Trigonal Rb3LuCl6 from first principles

This crystal was built from Rb3LaCl6 (R-3) by replacing La by Lu.

Our DFT code relaxed the cell in HSE06, with our DFT code's soft PAW datasets, plane waves to 420 eV, Gaussian smearing of 0.02 eV. A copy was also relaxed with r2SCAN (our DFT code), the machine-learned potential SevenNet-0 and r2SCAN+D3(BJ)-ATM (our DFT code).

Computing times, on virtual CPUs of a shared AMD EPYC server
Method | k-points | One run
HSE06 (our DFT code) | 4×4×4 | 37 s on 4 CPUs
r2SCAN (our DFT code) | 4×4×4 | 52 s on 1 CPU
r2SCAN+D3(BJ)-ATM (our DFT code) | 4×4×4 | 24 s on 1 CPU
HISS (our DFT code) | 2×2×2 | 47 s on 1 CPU
HSE06+BSE (VASP) | 3×3×3 | not given
SevenNet-0 | n/a | under 1 s on 1 CPU
One run is the wall time to compute the 10-atom cell from scratch, at fixed geometry with those k-points, plus any analysis of its bands, orbitals and charges, which differs between methods. Semilocal runs correct the energies, forces and stresses of HISS (our DFT code) for a coarse k-mesh, and a single run's time leaves them out. The time of a method with +BSE in its name includes its semilocal bands and screening, but not the run whose gap it borrows.

The crystal is trigonal (R-3). Its primitive cell in extended XYZ format, in Å:
10
Lattice="4.0477 2.3369 6.2736 -4.0477 2.3369 6.2736 0 -4.6739 6.2736" pbc="T T T"
Cl -0.794 1.958 10.93
Cl 0.794 -1.958 7.891
Cl -1.298 -1.667 10.93
Cl 1.298 1.667 7.891
Cl 2.093 -0.291 10.93
Cl -2.093 0.291 7.891
Rb 0 0 0
Rb 0 0 5.137
Rb 0 0 13.684
Lu 0 0 9.41

Rb has 6 Cl at 3.26 to 3.47 Å; Lu has 6 Cl at 2.60 Å.

Property | HSE06 | r2SCAN | SevenNet-0 | r2SCAN+D3(BJ)-ATM
Band gap (eV) | 6.41 | 5.82 | n/a | 5.84
Formation energy (eV/atom) | −2.283 | −2.426 | −2.220 | −2.475
Volume per atom (Å³) | 35.61 | 34.56 | 35.40 | 33.77
Mean static permittivity | n/a | n/a | n/a | 5.8
Harmonic-mean electron mass (m_e) | n/a | 0.474 | n/a | 0.483
Long-wavelength refractive index | n/a | n/a | n/a | 1.55
Highest TO phonon at Γ (cm⁻¹) | 265 | 273 | 260 | 277

LDA in the program GPAW disagrees on the volume per atom, giving 31.12 Å³.

At 0 K, HSE06 finds no imaginary vibration at the zone centre, though SevenNet-0 finds almost no stiffness against one strain.